Relaxed structures: Mg2FeClBr5

In Mg2FeClBr5, every Mg atom was replaced by Ni or Cd. Each began in the structure of Mg2FeClBr5, and the atoms and the lattice relaxed within its symmetry.

Cd2FeClBr5 (P3m1), held on the lattice of Mg2FeClBr5, spin-polarized, relaxed in rVV10:
{"group": "P3m1", "cell": {"a": 3.797, "c": 18.377}, "sites": [["Br", "1b", "1/3", "2/3", 0.2578], ["Br", "1b", "1/3", "2/3", 0.9101], ["Br", "1c", "2/3", "1/3", 0.0959], ["Br", "1c", "2/3", "1/3", 0.4186], ["Br", "1c", "2/3", "1/3", 0.7476], ["Cd", "1a", 0, 0, 0.0032], ["Cd", "1a", 0, 0, 0.6551], ["Cl", "1b", "1/3", "2/3", 0.5733], ["Fe", "1a", 0, 0, 0.3384]]}
